Relaxed structures: MoRu2Al6

In MoRu2Al6, every Mo atom was replaced by Nb, Ta or W. Each began in the structure of MoRu2Al6, and the atoms and the lattice relaxed within its symmetry.

MoRu2Al6 (Fmmm), relaxed in PBEsol (GPAW):
{"group": "Fmmm", "cell": {"a": 4.484, "b": 8.464, "c": 13.489}, "sites": [["Al", "8h", 0, 0.1602, 0], ["Al", "16m", 0, 0.1572, 0.3306], ["Mo", "4b", 0, 0, 0.5], ["Ru", "8i", 0, 0, 0.1681]]}

MoRu2Al6 (Fmmm), relaxed in MS0 (VASP):
{"group": "Fmmm", "cell": {"a": 4.492, "b": 8.468, "c": 13.505}, "sites": [["Al", "8h", 0, 0.159, 0], ["Al", "16m", 0, 0.1566, 0.3307], ["Mo", "4b", 0, 0, 0.5], ["Ru", "8i", 0, 0, 0.1687]]}

TaRu2Al6 (Fmmm), unstable to distortion according to a learned potential, relaxed in r2SCAN (VASP):
{"group": "Fmmm", "cell": {"a": 4.557, "b": 8.573, "c": 13.516}, "sites": [["Al", "8h", 0, 0.1661, 0], ["Al", "16m", 0, 0.1576, 0.3277], ["Ru", "8i", 0, 0, 0.165], ["Ta", "4b", 0, 0, 0.5]]}
